Magnetic moments of RbAgFeO2 (Cccm)

The starting structure is that of KNaMnO2 (Cccm), with Mn replaced by Fe, Na replaced by Ag, and K replaced by Rb.

VASP relaxed the atoms and the lattice in PBE+U, with PBE PAW potentials (O, Fe_pv, Rb_sv, Ag), a 520 eV cutoff, Gaussian smearing of 0.05 eV, U = 5.3 eV on Fe d and 3×3×4 k-points along the computed cell's own vectors. r2SCAN was run once at that geometry, with no U, from the same starting spins. The spins are collinear and spin–orbit coupling is left out, so no moment has an orbital part. An atom's moment is the part within a sphere round it, so the atoms' moments needn't add up to the cell's. In a test, such moments on V to Ni lay typically 0.2 to 0.4 μB from measured ordered moments. In a test, a search of spin orders like the one below ended with antiparallel spins for three in four known antiferromagnets, and with parallel ones for seven in eight ferromagnets.

Computing times, on virtual CPUs of a shared server
Method | k-points | Work | Runs | Total CPU time
PBE+U (VASP) | 3×3×4 | 1 cell of 20 atoms, relaxed | 9 | 3.2 h
r2SCAN (VASP) | 3×3×4 | 1 cell of 20 atoms, fixed geometry | 1 | 53 min
A total includes any relaxation, mostly from another method's geometry, and further runs for band edges, spin states, other properties or references, whose cells and meshes can differ.

A machine-learned potential finds that the relaxed structure, once disturbed, distorts and gains about 106 meV per atom or more. The atoms moved far, or the cell changed much in shape, as it relaxed. So its bonds may not be those of the starting structure. The PBE+U formation energy is against the pure elements, each relaxed by the same method but with no U on Fe. It includes the fitted corrections of Wang et al. (2021) that the Materials Project uses: −0.687 eV for each O and −2.256 eV for each Fe. In a test on known compounds, such values lay typically 0.05 eV per atom from measured enthalpies, and over 0.18 in one case of ten. It doesn't show whether the crystal is stable against other compounds.

The crystal is orthorhombic (Cccm). Its 20-atom cell in fractional coordinates:
a, b, c = 7.657, 7.657, 6.199 Å; α, β, γ = 90°, 90°, 99.64°
O 0.256 0.744 0.25
O 0.256 0.744 0.75
O 0.744 0.256 0.75
O 0.744 0.256 0.25
O 0.5946 0.8599 0
O 0.4054 0.1401 0
O 0.8599 0.5946 0.5
O 0.1401 0.4054 0.5
Fe 0.3313 0.8787 0
Fe 0.8787 0.3313 0.5
Fe 0.6687 0.1213 0
Fe 0.1213 0.6687 0.5
Rb 0.5 0 0.5
Rb 0 0.5 0
Rb 0.5 0.5 0.75
Rb 0.5 0.5 0.25
Ag 0.8667 0.8667 0.75
Ag 0.1333 0.1333 0.75
Ag 0.8667 0.8667 0.25
Ag 0.1333 0.1333 0.25

Spin moments in μB, in the same order of atoms:
PBE+U: 0.00 0.00 0.00 0.00 0.21 0.21 −0.21 −0.21 4.06 −4.06 4.06 −4.06 0.00 0.00 0.00 0.00 0.00 0.00 0.00 0.00
r2SCAN: 0.00 0.00 0.00 0.00 0.25 0.25 −0.25 −0.25 3.80 −3.80 3.80 −3.80 0.00 0.00 0.00 0.00 0.00 0.00 0.00 0.00

Net spin moment of the 20-atom cell: PBE+U gives 0.00 μB, r2SCAN gives 0.00 μB
Formation energy: PBE+U gives −1.080 eV/atom
Volume: PBE+U gives 17.92 Å³ per atom

In PBE+U the state given has antiparallel spins that cancel, and a gap at the computed k-points. Its spins started with sizes of 5 μB on Fe. The crystal was first relaxed from a start with parallel spins, and two other patterns of signs were then tried at that geometry. The lower lay 121 meV per atom of Fe below the first state, so it was relaxed in its turn and is the one given. The first had parallel spins, with a net moment of 19.29 μB for this cell. An order that wasn't tried may lie lower. The relaxation kept the symmetry of the atoms and their starting spins. Any distortions of under 0.02 Å were then averaged out.